Relaxed structures: Rh2CuSn

Films of Rh2CuSn with (110) faces were cut to different thicknesses. Each has the bulk's composition, and bare surfaces. The in-plane lattice was held at the bulk's, and all atoms relaxed.

Rh2CuSn (Fm-3m), relaxed in r2SCAN:
{"group": "Fm-3m", "cell": {"a": 6.154}, "sites": [["Cu", "4a", 0, 0, 0], ["Rh", "8c", 0.25, 0.25, 0.25], ["Sn", "4b", 0, 0, 0.5]]}

The (110) surface of Rh2CuSn (Fm-3m), 4.3 Å film, relaxed in r2SCAN:
8
Lattice="4.3513 0 0 0 6.1536 0 0 0 15.1664" pbc="T T F"
Sn 2.176 0 6.295
Cu 2.176 3.077 6.491
Rh 0 1.596 6.642
Rh 0 4.557 6.642
Rh 2.176 1.481 8.524
Rh 2.176 4.673 8.524
Cu 0 0 8.676
Sn 0 3.077 8.872

The (110) surface of Rh2CuSn (Fm-3m), 4.3 Å film, relaxed in PBEsol:
8
Lattice="4.3329 0 0 0 6.1276 0 0 0 15.1664" pbc="T T F"
Sn 2.166 0 6.277
Cu 2.166 3.064 6.49
Rh 0 1.6 6.658
Rh 0 4.528 6.658
Rh 2.166 1.464 8.509
Rh 2.166 4.664 8.509
Cu 0 0 8.677
Sn 0 3.064 8.889

The (110) surface of Rh2CuSn (Fm-3m), 6.5 Å film, relaxed in r2SCAN:
12
Lattice="4.3513 0 0 0 6.1536 0 0 0 17.3329" pbc="T T F"
Sn 2.176 0 6.388
Cu 2.176 3.077 6.501
Rh 0 1.553 6.591
Rh 0 4.601 6.591
Cu 0 0 8.666
Rh 2.176 1.498 8.666
Sn 0 3.077 8.666
Rh 2.176 4.656 8.666
Rh 0 1.553 10.742
Rh 0 4.601 10.742
Cu 2.176 3.077 10.832
Sn 2.176 0 10.944

The (110) surface of Rh2CuSn (Fm-3m), 6.5 Å film, relaxed in PBEsol:
12
Lattice="4.3329 0 0 0 6.1276 0 0 0 17.3329" pbc="T T F"
Sn 2.166 0 6.388
Cu 2.166 3.064 6.512
Rh 0 1.545 6.602
Rh 0 4.583 6.602
Cu 0 0 8.666
Rh 2.166 1.486 8.666
Sn 0 3.064 8.666
Rh 2.166 4.642 8.666
Rh 0 1.545 10.731
Rh 0 4.583 10.731
Cu 2.166 3.064 10.821
Sn 2.166 0 10.945

The (110) surface of Rh2CuSn (Fm-3m), 8.7 Å film, relaxed in r2SCAN:
16
Lattice="4.3513 0 0 0 6.1536 0 0 0 19.4993" pbc="T T F"
Sn 2.176 0 6.375
Cu 2.176 3.077 6.482
Rh 0 1.567 6.592
Rh 0 4.586 6.592
Rh 2.176 1.531 8.632
Rh 2.176 4.623 8.632
Cu 0 0 8.666
Sn 0 3.077 8.723
Sn 2.176 0 10.776
Cu 2.176 3.077 10.834
Rh 0 1.546 10.867
Rh 0 4.607 10.867
Rh 2.176 1.51 12.907
Rh 2.176 4.644 12.907
Cu 0 0 13.018
Sn 0 3.077 13.124

The (110) surface of Rh2CuSn (Fm-3m), 8.7 Å film, relaxed in PBEsol:
16
Lattice="4.3329 0 0 0 6.1276 0 0 0 19.4993" pbc="T T F"
Sn 2.166 0 6.373
Cu 2.166 3.064 6.483
Rh 0 1.564 6.613
Rh 0 4.563 6.613
Rh 2.166 1.523 8.626
Rh 2.166 4.605 8.626
Cu 0 0 8.677
Sn 0 3.064 8.74
Sn 2.166 0 10.76
Cu 2.166 3.064 10.823
Rh 0 1.541 10.873
Rh 0 4.587 10.873
Rh 2.166 1.5 12.886
Rh 2.166 4.628 12.886
Cu 0 0 13.016
Sn 0 3.064 13.127
